Relaxed structures from a DFT study of Si on Al's site in Al2O3 (R-3c)

They can include metastable forms, forms that only their symmetry keeps from distorting, and reference structures, such as a clean host or a free molecule. Many lattices were held, and may come from another functional.

A supercell with the defect (31 Al, 48 O and 1 Si atoms, charge +1), relaxed in r2SCAN:
80
Lattice="-4.7539 -8.2341 0 -9.5079 0 0 -4.7539 -2.7447 -8.6536" pbc="T T T"
Al -14.262 -8.234 -8.416
Al -9.519 -8.237 -8.414
Al -11.882 -4.105 -8.414
Al -7.123 -4.125 -8.414
O -13.319 -9.618 -7.579
O -15.931 -8.357 -7.578
O -11.162 -8.352 -7.572
O -8.786 -6.758 -7.571
O -13.535 -6.723 -7.578
O -10.969 -5.479 -7.571
O -6.201 -5.49 -7.572
O -8.768 -4.227 -7.57
O -11.161 -2.623 -7.572
O -8.658 -9.677 -7.52
O -13.559 -4.129 -7.519
O -6.306 -2.657 -7.52
Al -11.88 -6.856 -6.732
Al -7.138 -6.86 -6.732
Al -9.505 -2.751 -6.732
Si -4.754 -2.744 -6.681
Al -16.621 -9.599 -6.25
Al -11.9 -9.594 -6.25
Al -14.264 -5.508 -6.25
Al -9.508 -5.489 -6.249
O -10.209 -9.756 -5.447
O -14.987 -9.719 -5.411
O -12.614 -8.121 -5.412
O -7.859 -8.13 -5.414
O -15.184 -6.863 -5.411
O -10.428 -6.867 -5.412
O -12.618 -5.598 -5.414
O -7.854 -5.599 -5.412
O -10.241 -4.004 -5.413
O -5.463 -3.965 -5.448
O -12.851 -2.748 -5.447
O -8.046 -2.741 -5.413
Al -14.262 -8.234 -4.561
Al -9.496 -8.225 -4.566
Al -11.883 -4.131 -4.566
Al -7.144 -4.111 -4.566
Al -11.885 -6.867 -4.087
Al -7.126 -6.858 -4.086
Al -9.512 -2.741 -4.086
Al -4.754 -2.744 -4.033
O -10.955 -8.246 -3.263
O -6.397 -5.363 -3.263
O -11.171 -2.856 -3.263
O -6.21 -8.232 -3.243
O -13.532 -6.972 -3.243
O -8.772 -6.974 -3.243
O -11.163 -5.382 -3.244
O -8.589 -4.109 -3.244
O -3.836 -4.123 -3.246
O -6.406 -2.849 -3.245
O -8.781 -1.26 -3.243
O -4.019 -1.259 -3.246
Al -9.508 -5.489 -2.412
Al -4.761 -5.496 -2.403
Al -7.133 -1.362 -2.403
Al -2.367 -1.375 -2.403
Al -14.262 -8.234 -1.924
Al -9.495 -8.236 -1.919
Al -11.893 -4.126 -1.919
Al -7.135 -4.105 -1.919
O -12.612 -8.341 -1.078
O -7.84 -8.345 -1.06
O -10.225 -6.754 -1.085
O -5.487 -6.753 -1.079
O -12.814 -5.506 -1.06
O -8.054 -5.477 -1.084
O -10.244 -4.238 -1.084
O -5.485 -4.23 -1.083
O -7.87 -2.619 -1.06
O -3.104 -2.637 -1.083
O -10.424 -1.375 -1.078
O -5.673 -1.369 -1.083
Al -11.863 -6.872 -0.26
Al -7.132 -6.838 -0.26
Al -9.528 -2.759 -0.26
Al -4.754 -2.745 -0.241

A supercell with the defect (63 Al, 96 O and 1 Si atoms, charge +1), relaxed in r2SCAN:
160
Lattice="9.5079 -5.4894 -4.3268 0 10.9788 -4.3268 9.5079 5.4894 4.3268" pbc="T T T"
O 10.211 4.105 -7.518
O 7.958 5.573 -7.518
O 10.356 6.79 -7.518
Si 9.508 5.489 -6.681
Al 9.507 2.724 -6.25
Al 7.114 6.873 -6.25
Al 11.903 6.871 -6.25
O 11.153 0.111 -5.409
O 8.589 1.374 -5.408
O 6.411 2.641 -5.413
O 11.149 2.638 -5.411
O 13.523 4.232 -5.413
O 8.8 4.269 -5.449
O 6.218 5.494 -5.411
O 10.919 5.486 -5.449
O 8.805 6.713 -5.449
O 4.028 6.754 -5.409
O 13.532 6.751 -5.408
O 6.404 8.343 -5.408
O 11.157 8.336 -5.411
O 8.589 9.595 -5.413
O 13.343 9.603 -5.409
Al 9.506 -0.005 -4.564
Al 7.118 4.123 -4.563
Al 11.886 4.103 -4.563
Al 4.751 8.238 -4.564
Al 9.52 8.242 -4.563
Al 14.267 8.235 -4.564
Al 9.497 -2.749 -4.088
Al 7.132 1.373 -4.088
Al 11.884 1.366 -4.083
Al 4.749 5.493 -4.083
Al 14.261 5.49 -4.088
Al 2.379 9.618 -4.088
Al 7.131 9.605 -4.088
Al 11.891 9.609 -4.083
Al 16.648 9.599 -4.088
Al 9.508 5.489 -4.035
O 12.585 -2.87 -3.25
O 7.87 2.868 -3.264
O 10.426 4.113 -3.252
O 7.857 5.383 -3.252
O 12.598 5.381 -3.264
O 0.73 7.005 -3.25
O 10.241 6.972 -3.252
O 8.057 8.219 -3.264
O 15.209 12.334 -3.25
O 7.855 -2.867 -3.244
O 10.234 -1.276 -3.242
O 8.053 -0.001 -3.247
O 12.806 -0.003 -3.242
O 5.485 1.263 -3.248
O 10.237 1.255 -3.244
O 14.992 1.259 -3.238
O 3.103 2.856 -3.238
O 12.609 2.855 -3.245
O 5.676 4.121 -3.245
O 15.18 4.119 -3.248
O 3.103 5.379 -3.242
O 5.476 6.976 -3.244
O 14.991 6.975 -3.247
O 3.286 8.244 -3.242
O 12.811 8.238 -3.244
O 17.571 8.236 -3.244
O 5.48 9.495 -3.247
O 10.239 9.492 -3.245
O 15.004 9.5 -3.242
O 3.098 11.099 -3.244
O 7.859 11.087 -3.248
O 12.615 11.091 -3.242
O 10.43 12.354 -3.238
Al 7.131 -1.369 -2.405
Al 11.883 -1.368 -2.401
Al 4.756 2.745 -2.405
Al 9.508 2.737 -2.399
Al 14.26 2.746 -2.405
Al 2.382 6.861 -2.401
Al 7.124 6.866 -2.399
Al 11.892 6.866 -2.399
Al 16.636 6.86 -2.405
Al 4.757 10.977 -2.405
Al 9.507 10.976 -2.405
Al 14.259 10.975 -2.401
Al 4.76 -0.002 -1.928
Al 9.508 -0.003 -1.921
Al 14.267 0 -1.916
Al 2.375 4.113 -1.916
Al 7.13 4.117 -1.918
Al 11.885 4.116 -1.918
Al 16.638 4.123 -1.928
Al 4.751 8.236 -1.921
Al 9.509 8.235 -1.918
Al 14.265 8.236 -1.921
Al 7.127 12.347 -1.928
Al 11.883 12.355 -1.916
O 3.83 -1.368 -1.08
O 1.646 -0.107 -1.074
O 6.406 -0.114 -1.084
O 11.157 -0.116 -1.079
O 15.928 -0.109 -1.059
O 4.035 1.482 -1.084
O 8.779 1.482 -1.084
O 13.538 1.483 -1.074
O 18.285 1.479 -1.074
O 1.45 2.729 -1.059
O 6.213 2.745 -1.084
O 10.964 2.744 -1.081
O 15.715 2.753 -1.084
O 4.024 4.003 -1.074
O 8.781 4.007 -1.085
O 13.532 4.008 -1.084
O 18.285 4.001 -1.08
O 6.402 5.601 -1.081
O 11.156 5.601 -1.085
O 15.912 5.604 -1.084
O 3.83 6.864 -1.079
O 8.587 6.86 -1.085
O 13.343 6.862 -1.084
O 6.402 8.124 -1.084
O 11.158 8.124 -1.081
O 8.779 9.715 -1.084
O 13.538 9.72 -1.079
O 6.206 10.978 -1.084
O 10.963 10.982 -1.074
O 8.774 12.233 -1.084
O 6.408 13.835 -1.08
O 11.146 13.848 -1.059
O 8.593 15.096 -1.074
Al 2.4 1.362 -0.26
Al 16.636 1.397 -0.26
Al 9.488 13.709 -0.26
Al 7.131 1.371 -0.243
Al 11.885 1.371 -0.237
Al 4.753 5.491 -0.237
Al 9.508 5.489 -0.24
Al 14.263 5.49 -0.243
Al 7.13 9.607 -0.243
Al 11.887 9.607 -0.237
Al 4.754 2.747 0.241
Al 9.509 2.744 0.242
Al 14.26 2.744 0.241
Al 7.13 6.861 0.242
Al 11.885 6.863 0.242
Al 9.51 10.978 0.241
O 5.671 1.374 1.081
O 7.861 2.632 1.082
O 12.615 2.633 1.091
O 5.481 4.227 1.091
O 10.238 4.228 1.085
O 14.991 4.224 1.081
O 8.051 5.488 1.085
O 12.807 5.491 1.082
O 10.235 6.752 1.085
O 7.857 8.345 1.082
O 10.428 9.608 1.091
O 7.862 10.87 1.081
Al 7.134 4.112 1.921
Al 11.888 4.122 1.921
Al 9.503 8.234 1.921
Al 9.508 5.489 2.4

A supercell with the defect (31 Al, 48 O and 1 Si atoms, charge +1), relaxed in HSE06:
80
Lattice="-4.7509 -8.2288 0 -9.5018 0 0 -4.7509 -2.7429 -8.6486" pbc="T T T"
Al -14.252 -8.229 -8.409
Al -9.512 -8.233 -8.406
Al -11.876 -4.102 -8.406
Al -7.117 -4.122 -8.406
O -13.31 -9.612 -7.573
O -15.921 -8.353 -7.572
O -11.155 -8.347 -7.566
O -8.78 -6.754 -7.565
O -13.526 -6.719 -7.573
O -10.962 -5.475 -7.565
O -6.196 -5.488 -7.567
O -8.762 -4.225 -7.564
O -11.153 -2.621 -7.567
O -8.654 -9.674 -7.511
O -13.552 -4.124 -7.51
O -6.299 -2.656 -7.511
Al -11.872 -6.852 -6.727
Al -7.133 -6.856 -6.727
Al -9.499 -2.75 -6.727
Si -4.75 -2.743 -6.67
Al -16.611 -9.593 -6.245
Al -11.891 -9.589 -6.245
Al -14.255 -5.503 -6.245
Al -9.502 -5.486 -6.243
O -10.201 -9.753 -5.444
O -14.977 -9.714 -5.407
O -12.606 -8.117 -5.408
O -7.854 -8.125 -5.409
O -15.174 -6.859 -5.407
O -10.421 -6.863 -5.407
O -12.61 -5.596 -5.409
O -7.849 -5.596 -5.407
O -10.234 -4.002 -5.408
O -5.459 -3.96 -5.445
O -12.845 -2.748 -5.444
O -8.041 -2.74 -5.409
Al -14.252 -8.229 -4.558
Al -9.49 -8.22 -4.563
Al -11.875 -4.129 -4.563
Al -7.14 -4.109 -4.563
Al -11.877 -6.863 -4.082
Al -7.121 -6.854 -4.082
Al -9.507 -2.74 -4.082
Al -4.751 -2.743 -4.026
O -10.948 -8.241 -3.26
O -6.393 -5.359 -3.26
O -11.164 -2.855 -3.26
O -6.206 -8.227 -3.24
O -13.524 -6.968 -3.239
O -8.766 -6.97 -3.24
O -11.156 -5.379 -3.24
O -8.583 -4.106 -3.24
O -3.834 -4.121 -3.243
O -6.402 -2.847 -3.242
O -8.775 -1.259 -3.24
O -4.016 -1.258 -3.242
Al -9.501 -5.486 -2.41
Al -4.759 -5.493 -2.4
Al -7.128 -1.361 -2.4
Al -2.365 -1.375 -2.4
Al -14.252 -8.229 -1.921
Al -9.489 -8.231 -1.915
Al -11.886 -4.124 -1.915
Al -7.131 -4.102 -1.915
O -12.603 -8.336 -1.076
O -7.834 -8.341 -1.057
O -10.217 -6.751 -1.083
O -5.484 -6.749 -1.077
O -12.806 -5.503 -1.057
O -8.049 -5.474 -1.082
O -10.238 -4.236 -1.082
O -5.481 -4.228 -1.081
O -7.865 -2.617 -1.057
O -3.101 -2.636 -1.081
O -10.417 -1.375 -1.076
O -5.669 -1.369 -1.081
Al -11.855 -6.869 -0.26
Al -7.128 -6.833 -0.26
Al -9.523 -2.758 -0.26
Al -4.751 -2.743 -0.24

A supercell with the defect (31 Al, 48 O and 1 Si atoms, charge +1), relaxed in PBEsol:
80
Lattice="-4.7727 -8.2666 0 -9.5455 0 0 -4.7727 -2.7555 -8.6721" pbc="T T T"
Al -14.318 -8.267 -8.429
Al -9.556 -8.27 -8.427
Al -11.929 -4.122 -8.427
Al -7.151 -4.141 -8.427
O -13.37 -9.656 -7.593
O -15.995 -8.392 -7.593
O -11.207 -8.386 -7.586
O -8.822 -6.783 -7.585
O -13.589 -6.748 -7.593
O -11.011 -5.501 -7.586
O -6.223 -5.512 -7.587
O -8.804 -4.246 -7.585
O -11.206 -2.632 -7.587
O -8.689 -9.716 -7.535
O -13.614 -4.148 -7.534
O -6.332 -2.665 -7.535
Al -11.927 -6.883 -6.748
Al -7.166 -6.887 -6.748
Al -9.543 -2.762 -6.748
Si -4.772 -2.755 -6.692
Al -16.687 -9.637 -6.259
Al -11.947 -9.633 -6.259
Al -14.32 -5.53 -6.259
Al -9.545 -5.511 -6.258
O -10.248 -9.797 -5.457
O -5.484 -3.979 -5.458
O -12.903 -2.76 -5.457
O -15.044 -9.76 -5.421
O -12.663 -8.152 -5.422
O -7.889 -8.161 -5.424
O -15.246 -6.891 -5.421
O -10.471 -6.894 -5.422
O -12.666 -5.623 -5.424
O -7.884 -5.623 -5.422
O -10.28 -4.019 -5.422
O -8.08 -2.753 -5.424
Al -14.318 -8.267 -4.572
Al -9.533 -8.258 -4.577
Al -11.93 -4.148 -4.577
Al -7.172 -4.128 -4.577
Al -11.932 -6.894 -4.091
Al -7.154 -6.886 -4.091
Al -9.55 -2.752 -4.091
Al -4.772 -2.755 -4.035
O -10.996 -8.279 -3.269
O -6.423 -5.382 -3.269
O -3.849 -4.14 -3.251
O -11.217 -2.869 -3.268
O -6.433 -2.862 -3.251
O -4.035 -1.261 -3.251
O -6.232 -8.265 -3.249
O -13.586 -7.002 -3.248
O -8.807 -7.003 -3.248
O -11.208 -5.401 -3.249
O -8.621 -4.125 -3.249
O -8.817 -1.263 -3.249
Al -9.545 -5.511 -2.418
Al -4.78 -5.518 -2.409
Al -7.161 -1.368 -2.409
Al -2.376 -1.381 -2.409
Al -14.318 -8.267 -1.924
Al -9.533 -8.269 -1.918
Al -11.94 -4.143 -1.918
Al -7.163 -4.121 -1.918
O -12.661 -8.377 -1.08
O -7.87 -8.381 -1.061
O -10.264 -6.78 -1.085
O -5.507 -6.779 -1.08
O -12.866 -5.528 -1.06
O -8.088 -5.5 -1.084
O -10.284 -4.257 -1.085
O -5.505 -4.249 -1.084
O -7.899 -2.628 -1.061
O -3.115 -2.646 -1.084
O -10.467 -1.381 -1.08
O -5.697 -1.375 -1.084
Al -11.911 -6.9 -0.261
Al -7.16 -6.866 -0.261
Al -9.565 -2.769 -0.262
Al -4.773 -2.756 -0.242
